Relaxed structures: ScInN2

A uniaxial stress strained ScInN2 along [0001]. Positive strain is tensile. Indices refer to the conventional cell of the ordered crystal (P-3m1). On the cubic axes of the simpler crystal in which Sc and In aren't told apart, [0001] is of the type <111>. The atoms and the rest of the lattice relaxed, so that the only stress is the imposed one.

ScInN2 (P-3m1), relaxed in PBE (VASP):
{"group": "P-3m1", "cell": {"a": 3.268, "c": 15.931}, "sites": [["In", "1b", 0, 0, 0.5], ["In", "2d", "1/3", "2/3", 0.6725], ["N", "2c", 0, 0, 0.2406], ["N", "2d", "1/3", "2/3", 0.4136], ["N", "2d", "1/3", "2/3", 0.9189], ["Sc", "1a", 0, 0, 0], ["Sc", "2d", "1/3", "2/3", 0.1626]]}

ScInN2 (P-3m1), -2.4% uniaxial strain along [0001], relaxed in PBE (VASP):
{"group": "P-3m1", "cell": {"a": 3.284, "c": 15.549}, "sites": [["In", "1b", 0, 0, 0.5], ["In", "2d", "1/3", "2/3", 0.6725], ["N", "2c", 0, 0, 0.2407], ["N", "2d", "1/3", "2/3", 0.4137], ["N", "2d", "1/3", "2/3", 0.9188], ["Sc", "1a", 0, 0, 0], ["Sc", "2d", "1/3", "2/3", 0.1628]]}

ScInN2 (P-3m1), -1.2% uniaxial strain along [0001], relaxed in PBE (VASP):
{"group": "P-3m1", "cell": {"a": 3.276, "c": 15.74}, "sites": [["In", "1b", 0, 0, 0.5], ["In", "2d", "1/3", "2/3", 0.6725], ["N", "2c", 0, 0, 0.2407], ["N", "2d", "1/3", "2/3", 0.4137], ["N", "2d", "1/3", "2/3", 0.9188], ["Sc", "1a", 0, 0, 0], ["Sc", "2d", "1/3", "2/3", 0.1627]]}

ScInN2 (P-3m1), +1.2% uniaxial strain along [0001], relaxed in PBE (VASP):
{"group": "P-3m1", "cell": {"a": 3.261, "c": 16.123}, "sites": [["In", "1b", 0, 0, 0.5], ["In", "2d", "1/3", "2/3", 0.6725], ["N", "2c", 0, 0, 0.2405], ["N", "2d", "1/3", "2/3", 0.4136], ["N", "2d", "1/3", "2/3", 0.9189], ["Sc", "1a", 0, 0, 0], ["Sc", "2d", "1/3", "2/3", 0.1625]]}

ScInN2 (P-3m1), +2.4% uniaxial strain along [0001], relaxed in PBE (VASP):
{"group": "P-3m1", "cell": {"a": 3.254, "c": 16.314}, "sites": [["In", "1b", 0, 0, 0.5], ["In", "2d", "1/3", "2/3", 0.6726], ["N", "2c", 0, 0, 0.2404], ["N", "2d", "1/3", "2/3", 0.4136], ["N", "2d", "1/3", "2/3", 0.919], ["Sc", "1a", 0, 0, 0], ["Sc", "2d", "1/3", "2/3", 0.1623]]}

ScInN2 (P-3m1), +2.4% uniaxial strain along [0001], other dimensions held, relaxed in PBE (VASP):
{"group": "P-3m1", "cell": {"a": 3.268, "c": 16.314}, "sites": [["In", "1b", 0, 0, 0.5], ["In", "2d", "1/3", "2/3", 0.6726], ["N", "2c", 0, 0, 0.2404], ["N", "2d", "1/3", "2/3", 0.4136], ["N", "2d", "1/3", "2/3", 0.919], ["Sc", "1a", 0, 0, 0], ["Sc", "2d", "1/3", "2/3", 0.1624]]}
